Relaxed structures: In2SbBi

In In2SbBi, every In atom was replaced by Al, Au or Tl. Each began in the structure of In2SbBi, and the atoms and the lattice relaxed within its symmetry.

In2SbBi (P-4m2), relaxed in LDA (Quantum ESPRESSO):
{"group": "P-4m2", "cell": {"a": 4.626, "c": 6.545}, "sites": [["Bi", "1a", 0, 0, 0], ["In", "2g", 0, 0.5, 0.2569], ["Sb", "1c", 0.5, 0.5, 0.5]]}

Al2SbBi (P-4m2), relaxed in LDA (Quantum ESPRESSO):
{"group": "P-4m2", "cell": {"a": 4.378, "c": 6.194}, "sites": [["Al", "2g", 0, 0.5, 0.2567], ["Bi", "1a", 0, 0, 0], ["Sb", "1c", 0.5, 0.5, 0.5]]}

Tl2SbBi (P-4m2), held on the lattice of In2SbBi, relaxed in LDA (Quantum ESPRESSO):
{"group": "P-4m2", "cell": {"a": 4.636, "c": 6.522}, "sites": [["Bi", "1a", 0, 0, 0], ["Sb", "1c", 0.5, 0.5, 0.5], ["Tl", "2g", 0, 0.5, 0.2574]]}
